Crystal record: RhPd2Cu5 (I4/mmm)

The starting structure is a calculated one from the Alexandria database (agm003479547).

r2SCAN: meta-GGA DFT (our DFT code), gave the structure
HSE06: hybrid DFT (our DFT code), at the r2SCAN geometry
PBEsol: plane-wave DFT (our DFT code), relaxed for itself
PET-MAD-S 1.6: machine-learned potential, relaxed for itself

Computing times, on virtual CPUs of a shared AMD EPYC server
Method | k-points | One run
r2SCAN (our DFT code) | 10×10×10 | 76 s on 1 CPU
r2SCAN (VASP) | 10×10×10 | not given
PBEsol (our DFT code) | 10×10×10 | 58 s on 1 CPU
MS-PBEl (VASP) | 10×10×10 | not given
r2SCAN (our DFT code, second run) | 10×10×10 | 85 s on 1 CPU
HSE06 (our DFT code) | 10×10×10 | 59 s on 16 CPUs
PET-MAD-S 1.6 | n/a | under 1 s on 1 CPU
One run is the wall time to compute the 8-atom cell from scratch, at fixed geometry with those k-points, plus any analysis of its bands, orbitals and charges, which differs between methods.

HSE06 tends to make a metal's bands too wide and its moments too large, so a GGA is often nearer to measurement. The density of states is a broadened average over interpolated bands, and can be 20% or more from the value at the Fermi level itself.

{"space_group": "I4/mmm (No. 139)", "abc_angstrom": [3.846, 3.846, 13.769], "angles": [90, 90, 90], "sites": [["Cu", "2b", 0, 0, 0.5], ["Cu", "8g", 0, 0.5, 0.1206], ["Rh", "2a", 0, 0, 0], ["Pd", "4e", 0, 0, 0.2494]]}

At 0 K, PBEsol finds no imaginary vibration at the zone centre.

Property | r2SCAN | HSE06 | PBEsol | PET-MAD-S 1.6
Formation energy (eV/atom) | −0.026 | n/a | −0.009 | −0.035
Volume per atom (Å³) | 12.73 | n/a | 12.53 | 12.72
Bulk modulus (GPa) | n/a | n/a | 190 | 159
Density of states at E_F (states/eV per atom) | 0.86 | 0.40 | 0.92 | n/a
Shear modulus (GPa) | n/a | n/a | 48 | 47
Debye temperature from elasticity (K) | n/a | n/a | 310 | 305
Highest phonon at Γ (cm⁻¹) | n/a | n/a | 253 | 243

It has no band gap in r2SCAN, and the states at the Fermi level are mainly Cu d, Rh d and Pd d. It has none in HSE06 either.